Relaxed structures: Hf2TiN3

In Hf2TiN3, one Hf atom in 10 was replaced by Zr, Nb or Sn. All runs used one cell of 30 atoms, in which the atoms and the lattice relaxed.

Zr substituting for Hf in Hf2TiN3 (I4/mmm), 1 in 10, relaxed in PBEsol (VASP):
{"group": "I4", "cell": {"a": 6.992, "c": 13.279}, "sites": [["Hf", "2a", 0, 0, 0.4389], ["Hf", "8c", 0.1, 0.7, 0.9396], ["Hf", "8c", 0.1016, 0.6996, 0.2601], ["N", "2a", 0, 0, 0.2665], ["N", "2a", 0, 0, 0.5978], ["N", "2a", 0, 0, 0.9355], ["N", "8c", 0.1, 0.7, 0.0998], ["N", "8c", 0.1002, 0.7, 0.4334], ["N", "8c", 0.101, 0.696, 0.7669], ["Ti", "2a", 0, 0, 0.1002], ["Ti", "8c", 0.0997, 0.7005, 0.6005], ["Zr", "2a", 0, 0, 0.7601]]}

Nb substituting for Hf in Hf2TiN3 (I4/mmm), 1 in 10, relaxed in PBEsol (VASP):
{"group": "I4", "cell": {"a": 6.974, "c": 13.234}, "sites": [["Hf", "2a", 0, 0, 0.439], ["Hf", "8c", 0.1, 0.7009, 0.9387], ["Hf", "8c", 0.1051, 0.6978, 0.2603], ["N", "2a", 0, 0, 0.267], ["N", "2a", 0, 0, 0.5983], ["N", "2a", 0, 0, 0.9338], ["N", "8c", 0.1001, 0.6988, 0.0995], ["N", "8c", 0.1002, 0.6996, 0.4339], ["N", "8c", 0.1013, 0.6966, 0.7667], ["Nb", "2a", 0, 0, 0.7574], ["Ti", "2a", 0, 0, 0.1007], ["Ti", "8c", 0.1007, 0.7011, 0.6019]]}

Sn substituting for Hf in Hf2TiN3 (I4/mmm), 1 in 10, relaxed in PBEsol (VASP):
{"group": "I4", "cell": {"a": 7.004, "c": 13.306}, "sites": [["Hf", "2a", 0, 0, 0.4381], ["Hf", "8c", 0.1, 0.7041, 0.2612], ["Hf", "8c", 0.101, 0.6982, 0.9414], ["N", "2a", 0, 0, 0.2674], ["N", "2a", 0, 0, 0.6012], ["N", "2a", 0, 0, 0.9319], ["N", "8c", 0.0987, 0.7011, 0.7658], ["N", "8c", 0.1006, 0.6996, 0.4328], ["N", "8c", 0.1038, 0.6993, 0.1014], ["Sn", "2a", 0, 0, 0.761], ["Ti", "2a", 0, 0, 0.1039], ["Ti", "8c", 0.1053, 0.6913, 0.5966]]}
